In6Al4As8SbP (P1)

This crystal was built from In3Al2As4Sb (Cm; itself made from InAs by substitution) by replacing 50% of the Sb by P in an ordered pattern.

How was it computed?
We optimised the atoms and lattice with plane-wave PBEsol in VASP. We then ran the hybrid HSE06@PBE (GPAW) on the result.

Computing times, on virtual CPUs of a shared server
Method | k-points | One run
PBEsol (VASP) | 3×3×2 | not given
r2SCAN+D3(BJ) (VASP) | 3×3×2 | not given
HSE06@PBE (GPAW) | 2×2×1 | 2.2 min on 4 CPUs
One run is the wall time to compute the 20-atom cell from scratch, at fixed geometry with those k-points, plus any analysis of its bands, orbitals and charges, which differs between methods.

The formation energy's elemental references include orthorhombic P.

Where are the atoms?
The crystal is triclinic (P1). Its primitive cell in extended XYZ format, in Å:
20
Lattice="-6.9644 2.1026 -0.0024 0.002 8.4172 -0.0008 -1.9028 -2.1039 -8.9535" pbc="T T T"
Al -4.992 0.014 -5.763
Al -5.18 4.197 -5.842
Al -1.917 6.466 -4.03
Al -1.946 1.948 -4.016
As -6.911 2.133 -0.03
As -8.788 4.184 -8.955
As -5.619 2.072 -7.054
As -5.593 6.347 -7.009
As -6.418 8.45 -3.739
As -6.468 4.17 -3.753
As -3.144 6.337 -1.895
As -3.099 2.075 -1.855
In -2.53 8.397 -0.401
In -2.504 4.223 -0.465
In -8.231 2.081 -7.469
In -8.148 6.338 -7.619
In -5.667 2.119 -2.335
In -5.749 6.294 -2.37
P -2.625 0 -5.251
Sb -2.619 4.207 -5.239

What does the calculation predict?
Method | Band gap (eV) | Formation energy (eV/atom) | Volume per atom (Å³)
PBEsol | 0.40 | −0.257 | 26.24
HSE06@PBE | 1.14 | n/a | n/a

In PBEsol the gap is direct in this ordered cell; the valence edge is mainly As p; the conduction edge is mainly As s and In s. The machine-learned potential PET-MAD-S 1.6 disagrees on the formation energy, giving −0.433 eV/atom. The tight-binding model GFN1-xTB has no result, as it failed a test of convergence.

What is known of its stability?
At 0 K, the machine-learned potential PET-MAD-S 1.6 finds no imaginary vibration in a supercell of 80 atoms.